Ni4SiPd3 (Pm)

Ni4SiPd3 was built from Ni4SiGe3 (Pm; itself made from NiGe by substitution) by replacing Ge by Pd.

The DFT code relaxed the cell in PBEsol, with the DFT code's soft PAW datasets, plane waves to 420 eV, Gaussian smearing of 0.1 eV. A copy was also relaxed with the machine-learned potential PET-OMat-S.

Computing times, on virtual CPUs of a shared Intel Xeon (Granite Rapids) server
Method | k-points | One run
PBEsol | 7×10×6 | 1.9 min on 8 CPUs
PET-OMat-S | n/a | under 1 s on 1 CPU
One run is the wall time to compute the 8-atom cell from scratch, at fixed geometry with those k-points, plus any analysis of its bands, orbitals and charges, which differs between methods.

The cell's proportions changed by 45% as it relaxed. The density of states is a broadened average over interpolated bands, and can be 20% or more from the value at the Fermi level itself. The spins were started parallel, and another order may lie lower.

Monoclinic, Pm (No. 6), with a = 4.653 Å, b = 4.110 Å, c = 5.106 Å, β = 96.4°
Si 1b (0.873, 1/2, 0.632)
Ni 1a (0.622, 0, 0.622), 1b (0.447, 1/2, 0.339), 1a (0.065, 0, 0.915), 1b (0.925, 1/2, 0.132)
Pd 1a (0.592, 0, 0.117), 1b (0.365, 1/2, 0.821), 1a (0.111, 0, 0.421)

At 0 K, PET-OMat-S finds no imaginary vibration in a supercell of 64 atoms.

Formation energy (eV/atom): PBEsol gives −0.189, PET-OMat-S gives −0.163
Spin moment per atom (μB): PBEsol gives 0.13
Volume per atom (Å³): PBEsol gives 12.13, PET-OMat-S gives 12.63
Bulk modulus (GPa): PET-OMat-S gives 178
Density of states at E_F (states/eV per atom): PBEsol gives 1.27

It has no band gap in PBEsol, and the states at the Fermi level are mainly Ni d and Pd d.